Relaxed structures: NiSi

The amount of Ga in NiSi was varied, by putting it in place of one Si atom in cells of 32, 16 and 8 atoms. In each cell the atoms and the lattice relaxed.

Ga substituting for Si in NiSi (P213), 6.25% Ga, relaxed in r2SCAN (VASP):
{"group": "R3", "cell": {"a": 12.623, "c": 7.769}, "sites": [["Ga", "3a", 0, 0, 0.5962], ["Ni", "3a", 0, 0, 0.9048], ["Ni", "9b", 0.0482, 0.6996, 0.7003], ["Ni", "9b", 0.0519, 0.2063, 0.7047], ["Ni", "9b", 0.1355, 0.016, 0.3597], ["Ni", "9b", 0.1504, 0.4505, 0.7005], ["Ni", "9b", 0.167, 0.8319, 0.2319], ["Si", "9b", 0.0189, 0.8833, 0.1332], ["Si", "9b", 0.0198, 0.3854, 0.1353], ["Si", "9b", 0.0338, 0.8162, 0.4678], ["Si", "9b", 0.1658, 0.8318, 0.9309], ["Si", "9b", 0.1861, 0.7176, 0.4687]]}

Ga substituting for Si in NiSi (P213), 6.25% Ga, relaxed in PBEsol (VASP):
{"group": "R3", "cell": {"a": 12.634, "c": 7.776}, "sites": [["Ga", "3a", 0, 0, 0.8458], ["Ni", "3a", 0, 0, 0.1547], ["Ni", "9b", 0.0484, 0.6996, 0.9502], ["Ni", "9b", 0.0519, 0.2062, 0.9546], ["Ni", "9b", 0.1355, 0.0162, 0.6097], ["Ni", "9b", 0.1503, 0.4505, 0.9503], ["Ni", "9b", 0.1669, 0.832, 0.4824], ["Si", "9b", 0.0192, 0.8835, 0.3834], ["Si", "9b", 0.0201, 0.3854, 0.3854], ["Si", "9b", 0.0335, 0.8159, 0.7181], ["Si", "9b", 0.1658, 0.8318, 0.1805], ["Si", "9b", 0.1864, 0.7178, 0.7186]]}

Ga substituting for Si in NiSi (P213), 12.5% Ga, relaxed in r2SCAN (VASP):
{"group": "R3", "cell": {"a": 6.312, "c": 15.606}, "sites": [["Ga", "3a", 0, 0, 0.5772], ["Ni", "3a", 0, 0, 0.4227], ["Ni", "3a", 0, 0, 0.9258], ["Ni", "9b", 0.0239, 0.2555, 0.19], ["Ni", "9b", 0.032, 0.2723, 0.6944], ["Si", "3a", 0, 0, 0.0755], ["Si", "9b", 0.0998, 0.7012, 0.974], ["Si", "9b", 0.104, 0.7079, 0.4746]]}

Ga substituting for Si in NiSi (P213), 12.5% Ga, relaxed in PBEsol (VASP):
{"group": "R3", "cell": {"a": 6.317, "c": 15.615}, "sites": [["Ga", "3a", 0, 0, 0.0774], ["Ni", "3a", 0, 0, 0.4257], ["Ni", "3a", 0, 0, 0.9227], ["Ni", "9b", 0.024, 0.2556, 0.69], ["Ni", "9b", 0.0322, 0.2724, 0.1945], ["Si", "3a", 0, 0, 0.5756], ["Si", "9b", 0.0999, 0.7016, 0.4739], ["Si", "9b", 0.1041, 0.7085, 0.9745]]}

Ga substituting for Si in NiSi (P213), 25% Ga, relaxed in r2SCAN (VASP):
{"group": "R3", "cell": {"a": 6.315, "c": 7.871}, "sites": [["Ga", "3a", 0, 0, 0.1518], ["Ni", "3a", 0, 0, 0.8457], ["Ni", "9b", 0.0955, 0.6892, 0.0527], ["Si", "9b", 0.0383, 0.2701, 0.6148]]}

Ga substituting for Si in NiSi (P213), 25% Ga, relaxed in PBEsol (VASP):
{"group": "R3", "cell": {"a": 6.316, "c": 7.873}, "sites": [["Ga", "3a", 0, 0, 0.152], ["Ni", "3a", 0, 0, 0.8456], ["Ni", "9b", 0.0957, 0.6893, 0.0527], ["Si", "9b", 0.0389, 0.2707, 0.6148]]}
